Relaxed structures: Ag4Cu

The outermost plane of Ag on both faces of a (001) film of Ag4Cu was replaced by Li, Zn or Au. The film has 20 atoms in its cell. They relaxed, at the in-plane lattice that an earlier step gave it.

A (001) film of Ag4Cu, about 9 Å thick ({111} on the underlying cubic axes), relaxed in PBEsol:
20
Lattice="7.4077 0 0 -1.6064 4.6064 0 0 0 19.8897" pbc="T T F"
Ag 3.779 0.042 6.464
Ag 1.527 1.83 6.496
Ag 4.262 2.791 6.479
Ag -0.542 3.649 6.514
Cu 6.403 0.956 6.743
Ag 2.108 0.325 8.781
Ag 4.829 1.266 8.833
Cu -0.034 2.153 8.816
Ag 2.592 3.073 8.781
Ag 5.313 3.985 8.826
Ag 0.475 0.659 11.064
Ag 3.196 1.571 11.109
Cu 5.822 2.491 11.073
Ag 0.959 3.378 11.057
Ag 3.68 4.32 11.109
Cu -0.615 3.689 13.147
Ag 6.33 0.995 13.375
Ag 1.526 1.853 13.41
Ag 4.261 2.815 13.394
Ag 2.009 4.603 13.426

A (001) film of Ag4Cu, about 9 Å thick ({111} on the underlying cubic axes), relaxed in r2SCAN:
20
Lattice="7.4077 0 0 -1.6064 4.6064 0 0 0 19.8897" pbc="T T F"
Ag 3.796 0.04 6.383
Ag 1.536 1.825 6.415
Ag 4.274 2.788 6.405
Ag -0.535 3.649 6.442
Cu 6.411 0.954 6.7
Ag 2.108 0.324 8.752
Ag 4.833 1.261 8.817
Cu -0.031 2.148 8.792
Ag 2.589 3.07 8.754
Ag 5.318 3.981 8.807
Ag 0.47 0.664 11.083
Ag 3.199 1.575 11.136
Cu 5.819 2.496 11.098
Ag 0.955 3.383 11.072
Ag 3.68 4.321 11.138
Cu -0.623 3.69 13.19
Ag 6.323 0.996 13.448
Ag 1.514 1.856 13.485
Ag 4.252 2.819 13.475
Ag 1.992 4.605 13.507

A (001) film of Ag4Cu, about 9 Å thick ({111} on the underlying cubic axes), with Li for the outermost Ag, relaxed in PBEsol:
20
Lattice="7.4077 0 0 -1.6064 4.6064 0 0 0 19.9606" pbc="T T F"
Li 3.932 0.12 6.644
Li 4.364 2.823 6.639
Li -0.617 3.651 6.643
Li 1.379 1.829 6.684
Cu 6.423 0.991 6.949
Ag 2.096 0.296 8.711
Ag 2.581 3.043 8.725
Ag 4.771 1.243 8.895
Cu -0.049 2.176 8.89
Ag 5.292 3.955 8.879
Ag 0.496 0.689 11.082
Cu 5.837 2.469 11.071
Ag 1.017 3.401 11.065
Ag 3.207 1.601 11.235
Ag 3.692 4.349 11.249
Cu -0.635 3.654 13.012
Li 6.405 0.993 13.317
Li 1.424 1.822 13.322
Li 4.409 2.816 13.277
Li 1.856 4.525 13.316

A (001) film of Ag4Cu, about 9 Å thick ({111} on the underlying cubic axes), with Li for the outermost Ag, relaxed in r2SCAN:
20
Lattice="7.4077 0 0 -1.6064 4.6064 0 0 0 19.9606" pbc="T T F"
Li 3.944 0.124 6.582
Li 1.357 1.831 6.614
Li 4.368 2.816 6.591
Li -0.637 3.655 6.568
Cu 6.415 0.988 6.934
Ag 2.083 0.287 8.646
Ag 2.57 3.029 8.673
Ag 4.763 1.226 8.904
Cu -0.056 2.173 8.864
Ag 5.285 3.941 8.873
Ag 0.503 0.703 11.087
Cu 5.844 2.472 11.097
Ag 1.025 3.419 11.057
Ag 3.218 1.616 11.288
Ag 3.705 4.358 11.314
Cu -0.627 3.656 13.027
Li 4.431 2.813 13.347
Li 6.425 0.99 13.393
Li 1.42 1.828 13.369
Li 1.843 4.52 13.379

A (001) film of Ag4Cu, about 9 Å thick ({111} on the underlying cubic axes), with Zn for the outermost Ag, relaxed in PBEsol:
20
Lattice="7.4077 0 0 -1.6064 4.6064 0 0 0 19.9606" pbc="T T F"
Zn 4.227 2.54 6.605
Zn -0.775 3.591 6.63
Zn 2.509 4.55 6.605
Zn 1.359 2.049 6.681
Cu 6.442 1.02 6.786
Ag 2.098 0.31 8.609
Ag 2.615 3.056 8.833
Ag 4.835 1.218 8.949
Cu -0.05 2.156 8.88
Ag 5.283 3.965 8.883
Ag 0.953 3.426 11.012
Ag 0.505 0.68 11.077
Ag 3.173 1.589 11.128
Cu 5.838 2.488 11.081
Ag 3.69 4.334 11.352
Cu -0.654 3.624 13.175
Zn 6.563 1.054 13.331
Zn 4.429 2.595 13.279
Zn 3.279 0.094 13.355
Zn 1.561 2.104 13.356

A (001) film of Ag4Cu, about 9 Å thick ({111} on the underlying cubic axes), with Au for the outermost Ag, relaxed in PBEsol:
20
Lattice="7.4077 0 0 -1.6064 4.6064 0 0 0 19.9606" pbc="T T F"
Au 3.77 0.022 6.485
Au 1.52 1.8 6.526
Au 4.246 2.773 6.5
Au -0.55 3.618 6.549
Cu 6.381 0.919 6.681
Ag 2.107 0.324 8.837
Cu -0.03 2.149 8.839
Ag 2.594 3.077 8.834
Ag 4.844 1.268 8.864
Ag 5.311 3.992 8.864
Ag 0.477 0.653 11.097
Ag 3.194 1.568 11.127
Cu 5.817 2.495 11.121
Ag 0.944 3.376 11.096
Ag 3.68 4.321 11.123
Cu -0.593 3.725 13.279
Au 6.338 1.026 13.411
Au 4.268 2.845 13.435
Au 3.624 0.016 13.475
Au 1.542 1.872 13.46

A (001) film of Ag4Cu, about 9 Å thick ({111} on the underlying cubic axes), with Au for the outermost Ag, relaxed in r2SCAN:
20
Lattice="7.4077 0 0 -1.6064 4.6064 0 0 0 19.9606" pbc="T T F"
Au 3.783 0.026 6.413
Au 4.251 2.776 6.429
Au 1.519 1.797 6.46
Au -0.55 3.619 6.486
Cu 6.382 0.92 6.621
Ag 2.108 0.326 8.817
Ag 4.849 1.269 8.85
Cu -0.026 2.149 8.818
Ag 2.592 3.076 8.813
Ag 5.315 3.992 8.846
Ag 0.473 0.652 11.114
Ag 3.196 1.568 11.147
Cu 5.814 2.496 11.142
Ag 0.939 3.376 11.111
Ag 3.68 4.319 11.144
Cu -0.594 3.724 13.34
Au 3.611 0.012 13.547
Au 6.338 1.025 13.475
Au 1.537 1.869 13.532
Au 4.269 2.848 13.501
